Relaxed structures: BN

One point defect at a time was put into BN: B vacancy (site 2 of 2); N interstitial; O interstitial. The perfect cell has 36 atoms. Its lattice was held, and the atoms relaxed.

A neutral B vacancy (site 2 of 2) in BN (P-6m2), 36-atom cell, spin-polarized, relaxed in rev-vdW-DF2 (VASP):
{"group": "R3m", "cell": {"a": 7.532, "c": 19.422}, "sites": [["B", "3a", 0, 0, 0.278], ["B", "3a", 0, 0, 0.9444], ["B", "9b", 0.222, 0.111, 0.4445], ["B", "9b", 0.222, 0.111, 0.7777], ["B", "9b", 0.2221, 0.4443, 0.7775], ["B", "18c", 0.003, 0.3336, 0.2778], ["N", "3a", 0, 0, 0.1108], ["N", "3a", 0, 0, 0.4439], ["N", "3a", 0, 0, 0.7784], ["N", "9b", 0.0979, 0.549, 0.2777], ["N", "9b", 0.1102, 0.2205, 0.2779], ["N", "9b", 0.1108, 0.2216, 0.9445], ["N", "18c", 0, 0.3333, 0.111]]}

A neutral N interstitial in BN (P-6m2), 36-atom cell, spin-polarized, relaxed in rev-vdW-DF2 (VASP):
{"group": "R3m", "cell": {"a": 7.532, "c": 19.422}, "sites": [["B", "9b", 0.1109, 0.5554, 0.8851], ["B", "9b", 0.111, 0.5555, 0.2182], ["B", "9b", 0.1111, 0.2221, 0.8886], ["B", "9b", 0.2164, 0.1082, 0.7195], ["B", "9b", 0.2217, 0.4433, 0.0528], ["B", "9b", 0.2217, 0.1109, 0.0529], ["N", "3a", 0, 0, 0.0532], ["N", "3a", 0, 0, 0.3859], ["N", "3a", 0, 0, 0.6793], ["N", "3a", 0, 0, 0.7596], ["N", "9b", 0.222, 0.444, 0.5563], ["N", "9b", 0.2221, 0.4442, 0.2163], ["N", "9b", 0.2222, 0.4443, 0.886], ["N", "18c", 0.001, 0.3339, 0.7195]]}

A neutral O interstitial in BN (P-6m2), 36-atom cell, relaxed in rev-vdW-DF2 (VASP) (doubtful):
37
Lattice="-3.7659 6.5228 0 -3.7659 -6.5228 0 0 4.3485 6.4739" pbc="T T T"
B -3.792 -2.189 0
N -1.281 -0.739 0.003
O -5.844 0.974 2.035
B -4.991 1.467 3.139
N -2.504 -1.445 3.324
B -3.753 -0.712 3.339
N -3.738 0.724 3.335
B -2.514 1.453 3.344
N -5.008 2.923 3.335
N -2.502 2.904 3.318
B -6.259 3.629 3.339
B -3.765 3.619 3.344
B -1.252 3.626 3.328
N -3.762 -3.618 3.352
N -5.014 -1.449 3.352
N -1.26 0.728 3.379
N -3.765 5.068 3.379
B -2.513 5.739 3.435
B -5.021 5.798 3.367
B -3.819 8 3.435
N -6.314 0.703 3.49
N -5.042 5.786 6.296
N -3.796 -0.739 6.369
B -2.538 -0.016 6.389
N -6.304 3.605 6.369
B -5.049 4.333 6.389
B -0.025 4.334 6.404
N -2.536 5.784 6.439
B -3.793 6.507 6.406
B -1.277 6.509 6.439
N -3.791 7.957 6.439
B -2.534 8.685 6.439
N -5.047 1.435 6.47
N -2.536 1.433 6.465
B -1.283 2.159 6.468
N -3.793 3.61 6.465
B -2.537 4.332 6.468
